Magnetic moments of W2CrB2 (Pnnm)

The starting structure is that of W2OsB2 (Pnnm), with Os replaced by Cr.

VASP relaxed the atoms and the lattice in PBE, with PBE PAW potentials (B, Cr_pv, W_sv), a 520 eV cutoff, Gaussian smearing of 0.1 eV and 4×3×9 k-points along the computed cell's own vectors. The spins are collinear and spin–orbit coupling is left out, so no moment has an orbital part. An atom's moment is the part within a sphere round it, so the atoms' moments needn't add up to the cell's.

Computing times, on virtual CPUs of a shared Intel Xeon server
Method | k-points | Work | Runs | Total CPU time
PBE (VASP) | 4×3×9 | 1 cell of 20 atoms, relaxed | 5 | 1.9 h
A total includes any relaxation, mostly from another method's geometry, and further runs for band edges, spin states, other properties or references, whose cells and meshes can differ.

The PBE formation energy is against the pure elements, each relaxed by the same method, and has no fitted corrections. In a test on known compounds, such values lay typically 0.05 eV per atom from measured enthalpies, and over 0.18 in one case of ten. It doesn't show whether the crystal is stable against other compounds.

The crystal is orthorhombic (Pnnm). Its 20-atom cell in extended XYZ format, in Å:
20
Lattice="7.2628 0 0 0 9.4947 0 0 0 3.1139" pbc="T T T"
B 0.88 4.388 1.557
B 6.383 5.107 1.557
B 2.751 9.135 0
B 4.512 0.359 0
B 0.922 2.485 1.557
B 6.341 7.01 1.557
B 2.709 7.232 0
B 4.553 2.263 0
Cr 4.557 3.75 1.557
Cr 2.706 5.745 1.557
Cr 6.337 8.497 0
Cr 0.925 0.998 0
W 6.002 1.176 1.557
W 1.261 8.319 1.557
W 4.893 5.923 0
W 2.37 3.572 0
W 4.203 8.175 1.557
W 3.06 1.319 1.557
W 6.691 3.428 0
W 0.572 6.067 0

Spin moments in μB, in the same order of atoms:
PBE: 0.00 0.00 0.00 0.00 0.00 0.00 0.00 0.00 0.00 0.00 0.00 0.00 0.00 0.00 0.00 0.00 0.00 0.00 0.00 0.00

Net spin moment of the 20-atom cell: PBE gives 0.00 μB
Formation energy: PBE gives −0.370 eV/atom
Volume: PBE gives 10.74 Å³ per atom

In PBE the state given has no atom with a moment of 0.1 μB or more, and no gap or one of under 0.1 eV. Its spins started with sizes of 3 μB on Cr. The crystal was first relaxed from a start with parallel spins, and two other patterns of signs were then tried at that geometry. Both ended with much the same moments as the first. An order that wasn't tried may lie lower. The relaxation kept the symmetry of the atoms and their starting spins. Any distortions of under 0.02 Å were then averaged out.